Relaxed structures: Pd2TeSe6

In Pd2TeSe6, every Pd atom was replaced by Ni, Cu or Pt. Each began in the structure of Pd2TeSe6, and the atoms and the lattice relaxed within its symmetry.

Pd2TeSe6 (P-31m), relaxed in PBEsol (our DFT code):
{"group": "P-31m", "cell": {"a": 6.674, "c": 4.864}, "sites": [["Pd", "2c", "1/3", "2/3", 0], ["Se", "6k", 0, 0.3612, 0.2875], ["Te", "1a", 0, 0, 0]]}

Pd2TeSe6 (P-31m), relaxed in AM05 (VASP):
{"group": "P-31m", "cell": {"a": 6.665, "c": 4.896}, "sites": [["Pd", "2c", "1/3", "2/3", 0], ["Se", "6k", 0, 0.3614, 0.2854], ["Te", "1a", 0, 0, 0]]}

Pd2TeSe6 (P-31m), relaxed in TM (VASP):
{"group": "P-31m", "cell": {"a": 6.566, "c": 5.15}, "sites": [["Pd", "2c", "1/3", "2/3", 0], ["Se", "6k", 0, 0.3573, 0.2787], ["Te", "1a", 0, 0, 0]]}

Pd2TeSe6 (P-31m), relaxed in HSE06 (our DFT code):
{"group": "P-31m", "cell": {"a": 6.593, "c": 5.152}, "sites": [["Pd", "2c", "1/3", "2/3", 0], ["Se", "6k", 0, 0.3581, 0.2756], ["Te", "1a", 0, 0, 0]]}

Pd2TeSe6 (P-31m), relaxed in optB88-vdW (CP2K):
{"group": "P-31m", "cell": {"a": 6.809, "c": 5.107}, "sites": [["Pd", "2c", "1/3", "2/3", 0], ["Se", "6k", 0, 0.3618, 0.2819], ["Te", "1a", 0, 0, 0]]}

Ni2TeSe6 (P-31m), relaxed in AM05 (VASP):
{"group": "P-31m", "cell": {"a": 6.47, "c": 4.897}, "sites": [["Ni", "2c", "1/3", "2/3", 0], ["Se", "6k", 0, 0.3766, 0.2719], ["Te", "1a", 0, 0, 0]]}

Ni2TeSe6 (P-31m), relaxed in TM (VASP) (doubtful: it relaxed to a cell whose proportions differ from the given one's by over 8%):
{"group": "P-31m", "cell": {"a": 6.227, "c": 5.62}, "sites": [["Ni", "2c", "1/3", "2/3", 0], ["Se", "6k", 0, 0.3718, 0.2498], ["Te", "1a", 0, 0, 0]]}

Cu2TeSe6 (P-31m), unstable to distortion according to a learned potential, relaxed in AM05 (VASP):
{"group": "P-31m", "cell": {"a": 6.611, "c": 4.781}, "sites": [["Cu", "2c", "1/3", "2/3", 0], ["Se", "6k", 0, 0.3671, 0.2927], ["Te", "1a", 0, 0, 0]]}

Cu2TeSe6 (P-31m), unstable to distortion according to a learned potential, relaxed in r2SCAN (our DFT code):
{"group": "P-31m", "cell": {"a": 6.658, "c": 4.873}, "sites": [["Cu", "2c", "1/3", "2/3", 0], ["Se", "6k", 0, 0.3662, 0.2898], ["Te", "1a", 0, 0, 0]]}

Cu2TeSe6 (P-31m), unstable to distortion according to a learned potential, relaxed in TM (VASP):
{"group": "P-31m", "cell": {"a": 6.565, "c": 4.864}, "sites": [["Cu", "2c", "1/3", "2/3", 0], ["Se", "6k", 0, 0.3654, 0.2905], ["Te", "1a", 0, 0, 0]]}

Cu2TeSe6 (P-31m), unstable to distortion according to a learned potential, relaxed in HSE06 (our DFT code):
{"group": "P-31m", "cell": {"a": 6.654, "c": 4.783}, "sites": [["Cu", "2c", "1/3", "2/3", 0], ["Se", "6k", 0, 0.3655, 0.2959], ["Te", "1a", 0, 0, 0]]}

Pt2TeSe6 (P-31m), relaxed in AM05 (VASP):
{"group": "P-31m", "cell": {"a": 6.608, "c": 5.215}, "sites": [["Pt", "2c", "1/3", "2/3", 0], ["Se", "6k", 0, 0.3613, 0.2689], ["Te", "1a", 0, 0, 0]]}

Pt2TeSe6 (P-31m), relaxed in TM (VASP) (doubtful: it relaxed to a cell whose proportions differ from the given one's by over 8%):
{"group": "P-31m", "cell": {"a": 6.415, "c": 5.965}, "sites": [["Pt", "2c", "1/3", "2/3", 0], ["Se", "6k", 0, 0.3612, 0.2469], ["Te", "1a", 0, 0, 0]]}

Pt2TeSe6 (P-31m), relaxed in optB88-vdW (CP2K) (doubtful: it relaxed to a cell whose proportions differ from the given one's by over 8%):
{"group": "P-31m", "cell": {"a": 6.704, "c": 5.575}, "sites": [["Pt", "2c", "1/3", "2/3", 0], ["Se", "6k", 0, 0.3626, 0.2604], ["Te", "1a", 0, 0, 0]]}

Cu2TeSe6 (P-31m), held on the lattice of Pd2TeSe6, relaxed in PBEsol (our DFT code):
{"group": "P-31m", "cell": {"a": 6.674, "c": 4.864}, "sites": [["Cu", "2c", "1/3", "2/3", 0], ["Se", "6k", 0, 0.3693, 0.2901], ["Te", "1a", 0, 0, 0]]}

Cu2TeSe6 (P-31m), held on the lattice of Pd2TeSe6, relaxed in AM05 (VASP):
{"group": "P-31m", "cell": {"a": 6.665, "c": 4.896}, "sites": [["Cu", "2c", "1/3", "2/3", 0], ["Se", "6k", 0, 0.3696, 0.2894], ["Te", "1a", 0, 0, 0]]}

Cu2TeSe6 (P-31m), held on the lattice of Pd2TeSe6, relaxed in r2SCAN (our DFT code):
{"group": "P-31m", "cell": {"a": 6.649, "c": 5.168}, "sites": [["Cu", "2c", "1/3", "2/3", 0], ["Se", "6k", 0, 0.3656, 0.2802], ["Te", "1a", 0, 0, 0]]}

Cu2TeSe6 (P-31m), held on the lattice of Pd2TeSe6, relaxed in TM (VASP):
{"group": "P-31m", "cell": {"a": 6.566, "c": 5.149}, "sites": [["Cu", "2c", "1/3", "2/3", 0], ["Se", "6k", 0, 0.3648, 0.2815], ["Te", "1a", 0, 0, 0]]}

Cu2TeSe6 (P-31m), held on the lattice of Pd2TeSe6, relaxed in HSE06 (our DFT code):
{"group": "P-31m", "cell": {"a": 6.591, "c": 5.16}, "sites": [["Cu", "2c", "1/3", "2/3", 0], ["Se", "6k", 0, 0.3626, 0.2874], ["Te", "1a", 0, 0, 0]]}
